Relaxed structures: Ni5Ga2Si

Films of Ni5Ga2Si with (100) faces were cut to different thicknesses. Each has the bulk's composition, and bare surfaces. Indices refer to the conventional cell of the ordered crystal (I4/mmm). The in-plane lattice was held at the bulk's, and all atoms relaxed.

Ni5Ga2Si (I4/mmm), relaxed in PBEsol:
{"group": "I4/mmm", "cell": {"a": 3.628, "c": 13.538}, "sites": [["Ga", "4e", 0, 0, 0.2445], ["Ni", "2a", 0, 0, 0], ["Ni", "8g", 0, 0.5, 0.1214], ["Si", "2b", 0, 0, 0.5]]}

The (100) surface of Ni5Ga2Si (I4/mmm), 3.6 Å film, relaxed in r2SCAN:
16
Lattice="13.5091 0 0 0 3.6409 0 0 0 14.8139" pbc="T T F"
Ga 3.299 1.82 6.228
Ga 10.21 1.82 6.228
Ni 6.755 1.82 6.435
Ni 4.819 0 6.492
Ni 8.69 0 6.492
Ni 1.708 0 6.693
Ni 11.801 0 6.693
Si 0 1.82 7.057
Si 6.755 0 7.757
Ni 5.046 1.82 8.121
Ni 8.463 1.82 8.121
Ni 1.935 1.82 8.322
Ni 11.574 1.82 8.322
Ni 0 0 8.379
Ga 3.456 0 8.586
Ga 10.053 0 8.586

The (100) surface of Ni5Ga2Si (I4/mmm), 3.6 Å film, relaxed in PBEsol:
16
Lattice="13.538 0 0 0 3.6278 0 0 0 14.8139" pbc="T T F"
Ga 3.303 1.814 6.233
Ga 10.235 1.814 6.233
Ni 6.769 1.814 6.428
Ni 4.844 0 6.492
Ni 8.694 0 6.492
Ni 1.702 0 6.7
Ni 11.836 0 6.7
Si 0 1.814 7.041
Si 6.769 0 7.772
Ni 5.067 1.814 8.113
Ni 8.471 1.814 8.113
Ni 1.925 1.814 8.322
Ni 11.613 1.814 8.322
Ni 0 0 8.386
Ga 3.466 0 8.581
Ga 10.072 0 8.581

The (100) surface of Ni5Ga2Si (I4/mmm), 5.4 Å film, relaxed in r2SCAN:
24
Lattice="13.5091 0 0 0 3.6409 0 0 0 16.6277" pbc="T T F"
Ga 3.353 1.82 6.215
Ga 10.156 1.82 6.215
Ni 1.494 0 6.448
Ni 12.015 0 6.448
Si 0 1.82 6.616
Ni 4.975 0 6.688
Ni 8.534 0 6.688
Ni 6.755 1.82 6.892
Ni 0 0 8.314
Ga 3.154 0 8.314
Si 6.755 0 8.314
Ga 10.355 0 8.314
Ni 1.652 1.82 8.314
Ni 4.793 1.82 8.314
Ni 8.717 1.82 8.314
Ni 11.857 1.82 8.314
Ni 6.755 1.82 9.736
Ni 4.975 0 9.94
Ni 8.534 0 9.94
Si 0 1.82 10.012
Ni 1.494 0 10.18
Ni 12.015 0 10.18
Ga 3.353 1.82 10.412
Ga 10.156 1.82 10.412

The (100) surface of Ni5Ga2Si (I4/mmm), 5.4 Å film, relaxed in PBEsol:
24
Lattice="13.538 0 0 0 3.6278 0 0 0 16.6277" pbc="T T F"
Ga 3.361 1.814 6.211
Ga 10.177 1.814 6.211
Ni 1.515 0 6.462
Ni 12.023 0 6.462
Si 0 1.814 6.632
Ni 4.996 0 6.685
Ni 8.542 0 6.685
Ni 6.769 1.814 6.885
Ni 0 0 8.314
Ga 3.179 0 8.314
Si 6.769 0 8.314
Ga 10.359 0 8.314
Ni 1.665 1.814 8.314
Ni 4.808 1.814 8.314
Ni 8.73 1.814 8.314
Ni 11.873 1.814 8.314
Ni 6.769 1.814 9.743
Ni 4.996 0 9.942
Ni 8.542 0 9.942
Si 0 1.814 9.996
Ni 1.515 0 10.165
Ni 12.023 0 10.165
Ga 3.361 1.814 10.417
Ga 10.177 1.814 10.417

The (100) surface of Ni5Ga2Si (I4/mmm), 7.3 Å film, relaxed in r2SCAN:
32
Lattice="13.5091 0 0 0 3.6409 0 0 0 18.4416" pbc="T T F"
Ga 3.188 1.82 6.199
Ga 10.322 1.82 6.199
Ni 4.888 0 6.524
Ni 8.621 0 6.524
Ni 1.405 0 6.644
Ni 12.104 0 6.644
Ni 6.755 1.82 6.682
Si 0 1.82 6.826
Si 6.755 0 8.08
Ga 3.202 0 8.235
Ga 10.307 0 8.235
Ni 4.896 1.82 8.155
Ni 8.613 1.82 8.155
Ni 1.627 1.82 8.54
Ni 11.882 1.82 8.54
Ni 0 0 8.657
Ni 6.755 1.82 9.784
Ni 5.127 0 9.902
Ni 8.382 0 9.902
Ga 3.552 1.82 10.206
Ga 9.957 1.82 10.206
Ni 1.859 0 10.287
Ni 11.651 0 10.287
Si 0 1.82 10.362
Si 6.755 0 11.615
Ni 0 0 11.76
Ni 5.349 1.82 11.798
Ni 8.16 1.82 11.798
Ni 1.867 1.82 11.918
Ni 11.642 1.82 11.918
Ga 3.567 0 12.243
Ga 9.942 0 12.243

The (100) surface of Ni5Ga2Si (I4/mmm), 7.3 Å film, relaxed in PBEsol:
32
Lattice="13.538 0 0 0 3.6278 0 0 0 18.4416" pbc="T T F"
Ga 3.203 1.814 6.193
Ga 10.335 1.814 6.193
Ni 4.921 0 6.533
Ni 8.617 0 6.533
Ni 1.414 0 6.65
Ni 12.124 0 6.65
Ni 6.769 1.814 6.697
Si 0 1.814 6.841
Si 6.769 0 8.106
Ga 3.218 0 8.23
Ga 10.32 0 8.23
Ni 4.899 1.814 8.163
Ni 8.639 1.814 8.163
Ni 1.642 1.814 8.533
Ni 11.896 1.814 8.533
Ni 0 0 8.661
Ni 6.769 1.814 9.78
Ni 5.127 0 9.908
Ni 8.411 0 9.908
Ga 3.551 1.814 10.212
Ga 9.987 1.814 10.212
Ni 1.87 0 10.278
Ni 11.668 0 10.278
Si 0 1.814 10.335
Si 6.769 0 11.601
Ni 0 0 11.745
Ni 5.355 1.814 11.791
Ni 8.183 1.814 11.791
Ni 1.848 1.814 11.909
Ni 11.69 1.814 11.909
Ga 3.566 0 12.249
Ga 9.972 0 12.249

The (100) surface of Ni5Ga2Si (I4/mmm), 9.1 Å film, relaxed in r2SCAN:
40
Lattice="13.5091 0 0 0 3.6409 0 0 0 20.2555" pbc="T T F"
Ga 3.398 1.82 6.179
Ga 10.111 1.82 6.179
Ni 1.513 0 6.47
Ni 11.997 0 6.47
Ni 5.031 0 6.646
Ni 8.478 0 6.646
Si 0 1.82 6.648
Ni 6.755 1.82 6.755
Ga 3.235 0 8.197
Ga 10.274 0 8.197
Ni 0 0 8.338
Si 6.755 0 8.325
Ni 1.641 1.82 8.35
Ni 5.003 1.82 8.341
Ni 8.506 1.82 8.341
Ni 11.868 1.82 8.35
Ni 1.645 0 10.128
Ni 5.123 0 10.128
Ni 8.386 0 10.128
Ni 11.864 0 10.128
Si 0 1.82 10.128
Ga 3.411 1.82 10.128
Ni 6.755 1.82 10.128
Ga 10.098 1.82 10.128
Ni 0 0 11.917
Si 6.755 0 11.931
Ni 1.641 1.82 11.906
Ni 5.003 1.82 11.915
Ni 8.506 1.82 11.915
Ni 11.868 1.82 11.906
Ga 3.235 0 12.058
Ga 10.274 0 12.058
Ni 6.755 1.82 13.501
Ni 5.031 0 13.61
Ni 8.478 0 13.61
Si 0 1.82 13.608
Ni 1.513 0 13.785
Ni 11.997 0 13.785
Ga 3.398 1.82 14.077
Ga 10.111 1.82 14.077

The (100) surface of Ni5Ga2Si (I4/mmm), 9.1 Å film, relaxed in PBEsol:
40
Lattice="13.538 0 0 0 3.6278 0 0 0 20.2555" pbc="T T F"
Ga 3.398 1.814 6.177
Ga 10.14 1.814 6.177
Ni 1.523 0 6.49
Ni 12.015 0 6.49
Ni 5.049 0 6.651
Ni 8.489 0 6.651
Si 0 1.814 6.67
Ni 6.769 1.814 6.76
Ga 3.253 0 8.2
Ga 10.285 0 8.2
Si 6.769 0 8.336
Ni 5.013 1.814 8.343
Ni 8.525 1.814 8.343
Ni 0 0 8.355
Ni 1.651 1.814 8.359
Ni 11.887 1.814 8.359
Ni 1.665 0 10.128
Ni 5.13 0 10.128
Ni 8.408 0 10.128
Ni 11.873 0 10.128
Si 0 1.814 10.128
Ga 3.421 1.814 10.128
Ni 6.769 1.814 10.128
Ga 10.117 1.814 10.128
Ni 0 0 11.9
Si 6.769 0 11.92
Ni 1.651 1.814 11.897
Ni 5.013 1.814 11.912
Ni 8.525 1.814 11.912
Ni 11.887 1.814 11.897
Ga 3.253 0 12.055
Ga 10.285 0 12.055
Ni 6.769 1.814 13.496
Ni 5.049 0 13.604
Ni 8.489 0 13.604
Si 0 1.814 13.586
Ni 1.523 0 13.765
Ni 12.015 0 13.765
Ga 3.398 1.814 14.078
Ga 10.14 1.814 14.078
